Relaxed structures: LaY2In9

In LaY2In9, one Y atom in 4 was replaced by Sc, Zr or Ta. All runs used one cell of 24 atoms, in which the atoms and the lattice relaxed.

LaY2In9 (P4/mmm), relaxed in HSE06:
{"group": "P4/mmm", "cell": {"a": 4.66, "c": 14.017}, "sites": [["In", "1c", 0.5, 0.5, 0], ["In", "2e", 0, 0.5, 0.5], ["In", "2h", 0.5, 0.5, 0.3346], ["In", "4i", 0, 0.5, 0.1733], ["La", "1a", 0, 0, 0], ["Y", "2g", 0, 0, 0.3377]]}

LaY2In9 (P4/mmm), relaxed in HSE12:
{"group": "P4/mmm", "cell": {"a": 4.653, "c": 13.991}, "sites": [["In", "1c", 0.5, 0.5, 0], ["In", "2e", 0, 0.5, 0.5], ["In", "2h", 0.5, 0.5, 0.3345], ["In", "4i", 0, 0.5, 0.1735], ["La", "1a", 0, 0, 0], ["Y", "2g", 0, 0, 0.3378]]}

Sc substituting for Y in LaY2In9 (P4/mmm), 1 in 4, relaxed in r2SCAN:
{"group": "I4mm", "cell": {"a": 6.569, "c": 27.873}, "sites": [["In", "4b", 0, 0.5, 0], ["In", "4b", 0, 0.5, 0.1675], ["In", "4b", 0, 0.5, 0.3323], ["In", "8c", 0.2463, 0.2463, 0.2483], ["In", "8c", 0.2464, 0.2464, 0.0885], ["In", "8c", 0.25, 0.25, 0.4132], ["La", "2a", 0, 0, 0.0003], ["La", "2a", 0, 0, 0.5016], ["Sc", "2a", 0, 0, 0.1691], ["Y", "2a", 0, 0, 0.3308], ["Y", "2a", 0, 0, 0.6691], ["Y", "2a", 0, 0, 0.8294]]}

Sc substituting for Y in LaY2In9 (P4/mmm), 1 in 4, relaxed in PBEsol:
{"group": "I4mm", "cell": {"a": 6.495, "c": 27.567}, "sites": [["In", "4b", 0, 0.5, 0.0002], ["In", "4b", 0, 0.5, 0.1674], ["In", "4b", 0, 0.5, 0.3323], ["In", "8c", 0.2467, 0.2467, 0.2484], ["In", "8c", 0.2468, 0.2468, 0.088], ["In", "8c", 0.25, 0.25, 0.4135], ["La", "2a", 0, 0, 0.0003], ["La", "2a", 0, 0, 0.5014], ["Sc", "2a", 0, 0, 0.1689], ["Y", "2a", 0, 0, 0.3309], ["Y", "2a", 0, 0, 0.669], ["Y", "2a", 0, 0, 0.8297]]}

Sc substituting for Y in LaY2In9 (P4/mmm), 1 in 4, relaxed in HSE06:
{"group": "I4mm", "cell": {"a": 6.568, "c": 27.9}, "sites": [["In", "4b", 0, 0.5, 0.0001], ["In", "4b", 0, 0.5, 0.1674], ["In", "4b", 0, 0.5, 0.3323], ["In", "8c", 0.2465, 0.2465, 0.2484], ["In", "8c", 0.2467, 0.2467, 0.0883], ["In", "8c", 0.25, 0.25, 0.4133], ["La", "2a", 0, 0, 0.0002], ["La", "2a", 0, 0, 0.5015], ["Sc", "2a", 0, 0, 0.1688], ["Y", "2a", 0, 0, 0.331], ["Y", "2a", 0, 0, 0.669], ["Y", "2a", 0, 0, 0.8296]]}

Sc substituting for Y in LaY2In9 (P4/mmm), 1 in 4, relaxed in HSE12:
{"group": "I4mm", "cell": {"a": 6.556, "c": 27.849}, "sites": [["In", "4b", 0, 0.5, 0.0001], ["In", "4b", 0, 0.5, 0.1674], ["In", "4b", 0, 0.5, 0.3323], ["In", "8c", 0.2464, 0.2464, 0.2484], ["In", "8c", 0.2466, 0.2466, 0.0883], ["In", "8c", 0.2499, 0.2499, 0.4133], ["La", "2a", 0, 0, 0.0001], ["La", "2a", 0, 0, 0.5016], ["Sc", "2a", 0, 0, 0.1688], ["Y", "2a", 0, 0, 0.331], ["Y", "2a", 0, 0, 0.669], ["Y", "2a", 0, 0, 0.8296]]}

Zr substituting for Y in LaY2In9 (P4/mmm), 1 in 4, relaxed in r2SCAN:
{"group": "I4mm", "cell": {"a": 6.565, "c": 27.844}, "sites": [["In", "4b", 0, 0.5, 0.1675], ["In", "4b", 0, 0.5, 0.3325], ["In", "4b", 0, 0.5, 0.4996], ["In", "8c", 0.2457, 0.2457, 0.2484], ["In", "8c", 0.246, 0.246, 0.0884], ["In", "8c", 0.25, 0.25, 0.4133], ["La", "2a", 0, 0, 0.0003], ["La", "2a", 0, 0, 0.5026], ["Y", "2a", 0, 0, 0.3309], ["Y", "2a", 0, 0, 0.6692], ["Y", "2a", 0, 0, 0.8284], ["Zr", "2a", 0, 0, 0.1692]]}

Zr substituting for Y in LaY2In9 (P4/mmm), 1 in 4, relaxed in PBEsol:
{"group": "I4mm", "cell": {"a": 6.487, "c": 27.545}, "sites": [["In", "4b", 0, 0.5, 0.1674], ["In", "4b", 0, 0.5, 0.3324], ["In", "4b", 0, 0.5, 0.4999], ["In", "8c", 0.2463, 0.2463, 0.2485], ["In", "8c", 0.2465, 0.2465, 0.0879], ["In", "8c", 0.25, 0.25, 0.4136], ["La", "2a", 0, 0, 0.0003], ["La", "2a", 0, 0, 0.5023], ["Y", "2a", 0, 0, 0.3309], ["Y", "2a", 0, 0, 0.669], ["Y", "2a", 0, 0, 0.8288], ["Zr", "2a", 0, 0, 0.169]]}

Zr substituting for Y in LaY2In9 (P4/mmm), 1 in 4, relaxed in HSE06:
{"group": "I4mm", "cell": {"a": 6.561, "c": 27.865}, "sites": [["In", "4b", 0, 0.5, 0.1675], ["In", "4b", 0, 0.5, 0.3325], ["In", "4b", 0, 0.5, 0.4997], ["In", "8c", 0.2456, 0.2456, 0.2483], ["In", "8c", 0.2461, 0.2461, 0.0883], ["In", "8c", 0.2499, 0.2499, 0.4135], ["La", "2a", 0, 0, 0.0003], ["La", "2a", 0, 0, 0.5028], ["Y", "2a", 0, 0, 0.331], ["Y", "2a", 0, 0, 0.669], ["Y", "2a", 0, 0, 0.8285], ["Zr", "2a", 0, 0, 0.1688]]}

Zr substituting for Y in LaY2In9 (P4/mmm), 1 in 4, relaxed in HSE12:
{"group": "I4mm", "cell": {"a": 6.549, "c": 27.825}, "sites": [["In", "4b", 0, 0.5, 0.1675], ["In", "4b", 0, 0.5, 0.3325], ["In", "4b", 0, 0.5, 0.4997], ["In", "8c", 0.2456, 0.2456, 0.2483], ["In", "8c", 0.2461, 0.2461, 0.0884], ["In", "8c", 0.2499, 0.2499, 0.4134], ["La", "2a", 0, 0, 0.0002], ["La", "2a", 0, 0, 0.5028], ["Y", "2a", 0, 0, 0.331], ["Y", "2a", 0, 0, 0.669], ["Y", "2a", 0, 0, 0.8285], ["Zr", "2a", 0, 0, 0.1688]]}

Ta substituting for Y in LaY2In9 (P4/mmm), 1 in 4, relaxed in r2SCAN:
{"group": "I4mm", "cell": {"a": 6.563, "c": 27.625}, "sites": [["In", "4b", 0, 0.5, 0.1676], ["In", "4b", 0, 0.5, 0.3323], ["In", "4b", 0, 0.5, 0.499], ["In", "8c", 0.2424, 0.2424, 0.2467], ["In", "8c", 0.2424, 0.2424, 0.0901], ["In", "8c", 0.2497, 0.2497, 0.4134], ["La", "2a", 0, 0, 0.0006], ["La", "2a", 0, 0, 0.5045], ["Ta", "2a", 0, 0, 0.1694], ["Y", "2a", 0, 0, 0.3306], ["Y", "2a", 0, 0, 0.6692], ["Y", "2a", 0, 0, 0.827]]}

Ta substituting for Y in LaY2In9 (P4/mmm), 1 in 4, relaxed in PBEsol:
{"group": "I4mm", "cell": {"a": 6.488, "c": 27.33}, "sites": [["In", "4b", 0, 0.5, 0.1676], ["In", "4b", 0, 0.5, 0.3321], ["In", "4b", 0, 0.5, 0.4997], ["In", "8c", 0.2433, 0.2433, 0.2471], ["In", "8c", 0.2436, 0.2436, 0.0894], ["In", "8c", 0.2497, 0.2497, 0.4137], ["La", "2a", 0, 0, 0.0006], ["La", "2a", 0, 0, 0.5038], ["Ta", "2a", 0, 0, 0.1689], ["Y", "2a", 0, 0, 0.3306], ["Y", "2a", 0, 0, 0.669], ["Y", "2a", 0, 0, 0.8276]]}

Ta substituting for Y in LaY2In9 (P4/mmm), 1 in 4, relaxed in HSE06:
{"group": "I4mm", "cell": {"a": 6.558, "c": 27.669}, "sites": [["In", "4b", 0, 0.5, 0.1676], ["In", "4b", 0, 0.5, 0.3323], ["In", "4b", 0, 0.5, 0.4993], ["In", "8c", 0.2424, 0.2424, 0.2468], ["In", "8c", 0.2429, 0.2429, 0.0898], ["In", "8c", 0.2497, 0.2497, 0.4135], ["La", "2a", 0, 0, 0.0006], ["La", "2a", 0, 0, 0.5045], ["Ta", "2a", 0, 0, 0.1688], ["Y", "2a", 0, 0, 0.3307], ["Y", "2a", 0, 0, 0.669], ["Y", "2a", 0, 0, 0.8271]]}

Ta substituting for Y in LaY2In9 (P4/mmm), 1 in 4, relaxed in HSE12:
{"group": "I4mm", "cell": {"a": 6.543, "c": 27.657}, "sites": [["In", "4b", 0, 0.5, 0.1677], ["In", "4b", 0, 0.5, 0.3323], ["In", "4b", 0, 0.5, 0.4992], ["In", "8c", 0.2424, 0.2424, 0.2468], ["In", "8c", 0.243, 0.243, 0.0899], ["In", "8c", 0.2497, 0.2497, 0.4135], ["La", "2a", 0, 0, 0.0007], ["La", "2a", 0, 0, 0.5046], ["Ta", "2a", 0, 0, 0.1688], ["Y", "2a", 0, 0, 0.3307], ["Y", "2a", 0, 0, 0.6691], ["Y", "2a", 0, 0, 0.8271]]}
